Relaxed structures: In3GaTe3Se

The amount of I in In3GaTe3Se was varied, by putting it in place of one Te atom (site 2 of 2) in cells of 32 and 16 atoms. In each cell the atoms and the lattice relaxed.

In3GaTe3Se (Cm), relaxed in PBEsol (GPAW):
{"group": "Cm", "cell": {"a": 6.757, "b": 11.638, "c": 6.741, "beta": 120.06}, "sites": [["Ga", "2a", 0.2647, 0, 0.5032], ["In", "2a", 0.2783, 0.5, 0.5095], ["In", "4b", 0.4446, 0.238, 0.0033], ["Se", "2a", 0.2076, 0, 0.8371], ["Te", "2a", 0.3512, 0.5, 0.1336], ["Te", "4b", 0.0045, 0.3181, 0.505]]}

In3GaTe3Se (Cm), relaxed in LDA (CP2K):
{"group": "Cm", "cell": {"a": 6.729, "b": 11.64, "c": 6.723, "beta": 119.92}, "sites": [["Ga", "2a", 0.2308, 0.5, 0.4958], ["In", "2a", 0.2174, 0, 0.4907], ["In", "4b", 0.0691, 0.262, 0.9975], ["Se", "2a", 0.2882, 0.5, 0.1646], ["Te", "2a", 0.1415, 0, 0.8642], ["Te", "4b", 0.492, 0.1807, 0.4948]]}

I substituting for Te (site 2 of 2) in In3GaTe3Se (Cm), 8.33% I, relaxed in r2SCAN (VASP):
32
Lattice="-6.7384 -6.1536 -6.1889 -6.7384 6.1536 -6.1889 6.742 -6.1536 -6.1965" pbc="T T T"
Ga -3.584 -6.154 -15.452
Te -5.185 -4.032 -15.5
Te -2.06 -6.154 -13.295
In -2.668 -9.241 -12.397
In -2.668 -3.066 -12.397
In -5.99 -3.132 -12.349
In -9.33 -2.812 -12.293
Se -2.091 0 -11.384
Se -5.46 -6.154 -11.21
Se -8.797 0 -11.174
Ga -3.663 0 -9.567
In -0.19 0 -9.649
Te -1.809 -8.266 -9.337
In -3.646 -6.154 -9.329
Ga -0.206 -6.154 -9.347
In 3.097 -6.154 -9.302
Te -8.55 -4.036 -9.281
Te -1.809 -4.041 -9.337
Te -5.167 -2.117 -9.315
Te 1.554 -2.122 -9.311
Te -5.167 2.117 -9.315
In -7.005 0 -9.244
I -2.014 0 -7.33
Te 1.291 -6.154 -7.155
Te -5.403 -6.154 -7.126
In -5.984 -2.974 -6.153
In 0.749 -3.022 -6.16
In -5.984 2.974 -6.153
In -2.591 -3.341 -6.104
Se -5.409 0 -5.041
Te -1.811 -2.118 -3.092
Ga -0.205 0 -3.091

I substituting for Te (site 2 of 2) in In3GaTe3Se (Cm), 8.33% I, relaxed in PBEsol (GPAW):
32
Lattice="-6.6958 -5.9057 -5.9257 -6.6958 5.9057 -5.9257 6.7077 -5.9057 -5.9421" pbc="T T T"
Ga -3.456 -5.906 -14.767
Te -5.046 -3.765 -14.82
Te -1.915 -5.906 -12.615
In -2.899 -8.922 -11.89
In -2.899 -2.889 -11.89
In -6.209 -3.052 -11.83
In -9.561 -2.698 -11.797
Se -2.009 0 -11.036
Se -5.339 -5.906 -10.842
Se -8.656 0 -10.789
In -0.063 0 -9.335
Ga -3.557 0 -9.16
In -3.528 -5.906 -8.956
Te -1.713 -8.033 -8.929
Ga -0.123 -5.906 -8.924
In 3.171 -5.906 -8.927
Te -8.416 -3.776 -8.886
Te -1.713 -3.779 -8.929
Te -5.054 -2.137 -8.901
Te 1.65 -2.141 -8.894
In -6.871 0 -8.858
Te -5.054 2.137 -8.901
I -1.875 0 -6.962
Te -5.254 -5.906 -6.718
Te 1.402 -5.906 -6.747
In -2.865 -3.208 -5.871
In 0.487 -2.853 -5.904
In -6.215 -2.801 -5.899
In -6.215 2.801 -5.899
Se -5.308 0 -4.917
Te -1.72 -2.13 -2.96
Ga -0.122 0 -2.944

I substituting for Te (site 2 of 2) in In3GaTe3Se (Cm), 8.33% I, relaxed in LDA (CP2K):
32
Lattice="-6.6137 -5.9256 -5.9474 -6.6137 5.9256 -5.9474 6.627 -5.9256 -5.9654" pbc="T T T"
Te -5.055 -3.796 -14.873
Ga -3.481 -5.926 -14.826
Te -1.967 -5.926 -12.678
In -2.67 -8.944 -11.922
In -5.944 -3.059 -11.875
In -2.67 -2.907 -11.922
In -9.222 -2.733 -11.844
Se -2.052 0 -11.06
Se -5.348 -5.926 -10.871
Se -8.627 0 -10.811
In -0.143 0 -9.336
Ga -3.574 0 -9.196
Te -1.752 -8.046 -8.972
In -3.552 -5.926 -8.984
Ga -0.181 -5.926 -8.981
In 3.066 -5.926 -8.957
Te -1.752 -3.805 -8.972
Te -8.373 -3.803 -8.917
Te -5.051 -2.127 -8.94
Te 1.559 -2.13 -8.926
In -6.855 0 -8.886
Te -5.051 2.127 -8.94
I -1.928 0 -6.984
Te -5.265 -5.926 -6.765
Te 1.3 -5.926 -6.796
In -2.608 -3.193 -5.897
In 0.67 -2.867 -5.928
In -5.917 -2.834 -5.92
In -5.917 2.834 -5.92
Se -5.303 0 -4.933
Te -1.76 -2.123 -2.969
Ga -0.185 0 -2.963

I substituting for Te (site 2 of 2) in In3GaTe3Se (Cm), 16.7% I, relaxed in r2SCAN (VASP):
16
Lattice="6.9998 0 0.0527 -0.044 -6.1371 -5.9733 -0.044 6.1371 -5.9733" pbc="T T T"
Se 4.616 0 -10.907
In 0.111 0 -9.988
Ga 3.282 0 -8.876
Te 1.72 -2.115 -8.828
Te 1.72 2.115 -8.828
I 5.038 0 -6.89
In 3.762 -3.394 -5.87
In 0.396 -2.691 -5.924
In 0.396 2.691 -5.924
In 3.762 3.394 -5.87
Se 1.362 0 -4.813
In 3.347 0 -3.065
Te 5.21 -2.112 -2.892
Te 5.21 2.112 -2.892
Ga 6.829 0 -2.816
Te 1.534 0 -0.82

I substituting for Te (site 2 of 2) in In3GaTe3Se (Cm), 16.7% I, relaxed in PBEsol (GPAW):
16
Lattice="6.9417 0 0.0723 -0.0622 -5.8351 -5.7325 -0.0622 5.8351 -5.7325" pbc="T T T"
Se 4.589 0 -10.621
In -0.043 0 -9.293
Ga 3.214 0 -8.619
Te 1.731 -2.163 -8.457
Te 1.731 2.163 -8.457
I 5.039 0 -6.593
In 3.632 -3.117 -5.617
In 0.266 -2.706 -5.642
In 0.266 2.706 -5.642
In 3.632 3.117 -5.617
Se 1.42 0 -4.747
In 3.336 0 -2.932
Te 5.196 -2.114 -2.783
Te 5.196 2.114 -2.783
Ga 6.83 0 -2.713
Te 1.563 0 -0.699

I substituting for Te (site 2 of 2) in In3GaTe3Se (Cm), 16.7% I, relaxed in LDA (CP2K):
16
Lattice="6.9158 0 0.0757 -0.0651 -5.8292 -5.7108 -0.0651 5.8292 -5.7108" pbc="T T T"
Se 4.532 0 -10.561
In -0.057 0 -9.28
Ga 3.189 0 -8.567
Te 1.709 -2.146 -8.422
Te 1.709 2.146 -8.422
I 5.006 0 -6.561
In 3.656 -3.119 -5.596
In 0.312 -2.683 -5.617
In 0.312 2.683 -5.617
In 3.656 3.119 -5.596
Se 1.387 0 -4.723
In 3.31 0 -2.927
Te 5.165 -2.104 -2.772
Te 5.165 2.104 -2.772
Ga 6.786 0 -2.704
Te 1.53 0 -0.707
